Relaxed structures: CaCrMoO6

In CaCrMoO6, every Ca atom was replaced by Mg, Sr or Ba. Each began in the structure of CaCrMoO6, and the atoms and the lattice relaxed within its symmetry.

CaCrMoO6 (Cm), spin-polarized, relaxed in PBEsol (VASP):
{"group": "Cm", "cell": {"a": 10.42, "b": 3.787, "c": 6.97, "beta": 104.04}, "sites": [["Ca", "2a", 0.4862, 0.5, 0.9724], ["Cr", "2a", 0.2374, 0, 0.6733], ["Mo", "2a", 0.2654, 0.5, 0.3327], ["O", "2a", 0.092, 0, 0.7214], ["O", "2a", 0.126, 0.5, 0.1287], ["O", "2a", 0.2536, 0, 0.404], ["O", "2a", 0.2612, 0.5, 0.6175], ["O", "2a", 0.3628, 0, 0.8814], ["O", "2a", 0.4154, 0.5, 0.2686]]}

BaCrMoO6 (Cm), held on the lattice of CaCrMoO6, spin-polarized, relaxed in PBEsol (VASP):
{"group": "Cm", "cell": {"a": 10.431, "b": 3.787, "c": 6.968, "beta": 104.01}, "sites": [["Ba", "2a", 0.4888, 0.5, 0.954], ["Cr", "2a", 0.227, 0, 0.6649], ["Mo", "2a", 0.2822, 0.5, 0.3493], ["O", "2a", 0.0682, 0, 0.6457], ["O", "2a", 0.1434, 0.5, 0.1477], ["O", "2a", 0.2632, 0.5, 0.628], ["O", "2a", 0.2807, 0, 0.4229], ["O", "2a", 0.3163, 0, 0.9035], ["O", "2a", 0.4302, 0.5, 0.2841]]}
